Relaxed structures: Ba

Films of Ba with (0001) faces were cut to different thicknesses. Each has the bulk's composition, and bare surfaces. The in-plane lattice was held at the bulk's, and all atoms relaxed.

Ba (P63/mmc), relaxed in r2SCAN (our DFT code):
{"group": "P6_3/mmc", "cell": {"a": 4.51, "c": 7.49}, "sites": [["Ba", "2c", "1/3", "2/3", 0.25]]}

Ba (P63/mmc), relaxed in LDA (Quantum ESPRESSO):
{"group": "P6_3/mmc", "cell": {"a": 4.229, "c": 6.85}, "sites": [["Ba", "2c", "1/3", "2/3", 0.25]]}

Ba (P63/mmc), relaxed in r2SCAN+D3(BJ) (VASP):
{"group": "P6_3/mmc", "cell": {"a": 4.457, "c": 7.396}, "sites": [["Ba", "2c", "1/3", "2/3", 0.25]]}

Ba (P63/mmc), relaxed in MS-PBEl (VASP):
{"group": "P6_3/mmc", "cell": {"a": 4.57, "c": 7.562}, "sites": [["Ba", "2c", "1/3", "2/3", 0.25]]}

The (0001) surface of Ba (P63/mmc), 3.6 Å film, relaxed in r2SCAN (our DFT code):
1
Lattice="4.5101 0 0 -2.255 3.9058 0 0 0 13" pbc="T T F"
Ba 0 1.302 6.5

The (0001) surface of Ba (P63/mmc), 3.6 Å film, relaxed in PBEsol (GPAW):
1
Lattice="4.3479 0 0 -2.1739 3.7654 0 0 0 13" pbc="T T F"
Ba 0 1.255 6.5

The (0001) surface of Ba (P63/mmc), 3.6 Å film, relaxed in LDA (Quantum ESPRESSO):
1
Lattice="4.2294 0 0 -2.1147 3.6628 0 0 0 13" pbc="T T F"
Ba 0 1.221 6.5

The (0001) surface of Ba (P63/mmc), 3.6 Å film, relaxed in r2SCAN+D3(BJ) (VASP):
1
Lattice="4.4582 0 0 -2.2291 3.8609 0 0 0 13" pbc="T T F"
Ba 0 1.287 6.5

The (0001) surface of Ba (P63/mmc), 3.6 Å film, relaxed in MS-PBEl (VASP):
1
Lattice="4.5703 0 0 -2.2852 3.958 0 0 0 13" pbc="T T F"
Ba 0 1.319 6.5

The (0001) surface of Ba (P63/mmc), 7.1 Å film, relaxed in r2SCAN (our DFT code):
2
Lattice="4.5101 0 0 -2.255 3.9058 0 0 0 16.5527" pbc="T T F"
Ba 0 1.302 6.511
Ba 2.255 2.604 10.042

The (0001) surface of Ba (P63/mmc), 7.1 Å film, relaxed in PBEsol (GPAW):
2
Lattice="4.3479 0 0 -2.1739 3.7654 0 0 0 16.5527" pbc="T T F"
Ba 0 1.255 6.548
Ba 2.174 2.51 10.005

The (0001) surface of Ba (P63/mmc), 7.1 Å film, relaxed in LDA (Quantum ESPRESSO):
2
Lattice="4.2294 0 0 -2.1147 3.6628 0 0 0 16.5527" pbc="T T F"
Ba 0 1.221 6.578
Ba 2.115 2.442 9.975

The (0001) surface of Ba (P63/mmc), 7.1 Å film, relaxed in r2SCAN+D3(BJ) (VASP):
2
Lattice="4.4582 0 0 -2.2291 3.8609 0 0 0 16.5527" pbc="T T F"
Ba 0 1.287 6.508
Ba 2.229 2.574 10.045

The (0001) surface of Ba (P63/mmc), 7.1 Å film, relaxed in MS-PBEl (VASP):
2
Lattice="4.5703 0 0 -2.2852 3.958 0 0 0 16.5527" pbc="T T F"
Ba 0 1.319 6.489
Ba 2.285 2.639 10.064

The (0001) surface of Ba (P63/mmc), 10.7 Å film, relaxed in r2SCAN (our DFT code) (doubtful):
3
Lattice="4.5101 0 0 -2.255 3.9058 0 0 0 20.1053" pbc="T T F"
Ba 0 1.302 6.444
Ba 2.255 2.604 10.053
Ba 0 1.302 13.661

The (0001) surface of Ba (P63/mmc), 10.7 Å film, relaxed in PBEsol (GPAW):
3
Lattice="4.3479 0 0 -2.1739 3.7654 0 0 0 20.1053" pbc="T T F"
Ba 0 1.255 6.546
Ba 2.174 2.51 10.053
Ba 0 1.255 13.56

The (0001) surface of Ba (P63/mmc), 10.7 Å film, relaxed in LDA (Quantum ESPRESSO):
3
Lattice="4.2294 0 0 -2.1147 3.6628 0 0 0 20.1053" pbc="T T F"
Ba 0 1.221 6.643
Ba 2.115 2.442 10.053
Ba 0 1.221 13.462

The (0001) surface of Ba (P63/mmc), 10.7 Å film, relaxed in r2SCAN+D3(BJ) (VASP):
3
Lattice="4.4582 0 0 -2.2291 3.8609 0 0 0 20.1053" pbc="T T F"
Ba 0 1.287 6.435
Ba 2.229 2.574 10.053
Ba 0 1.287 13.671

The (0001) surface of Ba (P63/mmc), 10.7 Å film, relaxed in MS-PBEl (VASP):
3
Lattice="4.5703 0 0 -2.2852 3.958 0 0 0 20.1053" pbc="T T F"
Ba 0 1.319 6.378
Ba 2.285 2.639 10.053
Ba 0 1.319 13.728

The (0001) surface of Ba (P63/mmc), 14.2 Å film, relaxed in r2SCAN (our DFT code):
4
Lattice="4.5101 0 0 -2.255 3.9058 0 0 0 23.658" pbc="T T F"
Ba 0 1.302 6.335
Ba 2.255 2.604 9.971
Ba 0 1.302 13.687
Ba 2.255 2.604 17.323

The (0001) surface of Ba (P63/mmc), 14.2 Å film, relaxed in PBEsol (GPAW):
4
Lattice="4.3479 0 0 -2.1739 3.7654 0 0 0 23.658" pbc="T T F"
Ba 0 1.255 6.537
Ba 2.174 2.51 10.054
Ba 0 1.255 13.604
Ba 2.174 2.51 17.121

The (0001) surface of Ba (P63/mmc), 14.2 Å film, relaxed in LDA (Quantum ESPRESSO):
4
Lattice="4.2294 0 0 -2.1147 3.6628 0 0 0 23.658" pbc="T T F"
Ba 0 1.221 6.701
Ba 2.115 2.442 10.122
Ba 0 1.221 13.536
Ba 2.115 2.442 16.957

The (0001) surface of Ba (P63/mmc), 14.2 Å film, relaxed in r2SCAN+D3(BJ) (VASP):
4
Lattice="4.4582 0 0 -2.2291 3.8609 0 0 0 23.658" pbc="T T F"
Ba 0 1.287 6.353
Ba 2.229 2.574 9.984
Ba 0 1.287 13.674
Ba 2.229 2.574 17.305

The (0001) surface of Ba (P63/mmc), 14.2 Å film, relaxed in MS-PBEl (VASP):
4
Lattice="4.5703 0 0 -2.2852 3.958 0 0 0 23.658" pbc="T T F"
Ba 0 1.319 6.25
Ba 2.285 2.639 9.937
Ba 0 1.319 13.721
Ba 2.285 2.639 17.407
